Relaxed structures: LaYAl2O6

Biaxial strain was applied to LaYAl2O6 in the (100) plane. Positive strain is tensile. The atoms and the rest of the lattice relaxed, so that the only stress is the imposed one.

LaYAl2O6 (I-42m), +1% biaxial strain in the (100) plane, relaxed in PBEsol:
{"group": "I222", "cell": {"a": 5.225, "b": 5.31, "c": 7.613}, "sites": [["Al", "4j", 0, 0.5, 0.2501], ["La", "2c", 0, 0, 0.5], ["O", "2b", 0, 0.5, 0.5], ["O", "2d", 0, 0.5, 0], ["O", "8k", 0.1985, 0.1986, 0.7623], ["Y", "2a", 0, 0, 0]]}

LaYAl2O6 (I-42m), +2% biaxial strain in the (100) plane, relaxed in PBEsol:
{"group": "I222", "cell": {"a": 5.193, "b": 5.363, "c": 7.689}, "sites": [["Al", "4j", 0, 0.5, 0.2503], ["La", "2c", 0, 0, 0.5], ["O", "2b", 0, 0.5, 0.5], ["O", "2d", 0, 0.5, 0], ["O", "8k", 0.1974, 0.1977, 0.7625], ["Y", "2a", 0, 0, 0]]}

LaYAl2O6 (I-42m), +3% biaxial strain in the (100) plane, relaxed in PBEsol:
{"group": "I222", "cell": {"a": 5.162, "b": 5.416, "c": 7.764}, "sites": [["Al", "4j", 0, 0.5, 0.2505], ["La", "2c", 0, 0, 0.5], ["O", "2b", 0, 0.5, 0.5], ["O", "2d", 0, 0.5, 0], ["O", "8k", 0.1965, 0.1966, 0.7628], ["Y", "2a", 0, 0, 0]]}

LaYAl2O6 (I-42m), +3% biaxial strain in the (100) plane, other dimensions held, relaxed in PBEsol:
{"group": "I222", "cell": {"a": 5.258, "b": 5.416, "c": 7.764}, "sites": [["Al", "4j", 0, 0.5, 0.2503], ["La", "2c", 0, 0, 0.5], ["O", "2b", 0, 0.5, 0.5], ["O", "2d", 0, 0.5, 0], ["O", "8k", 0.1965, 0.1962, 0.7626], ["Y", "2a", 0, 0, 0]]}
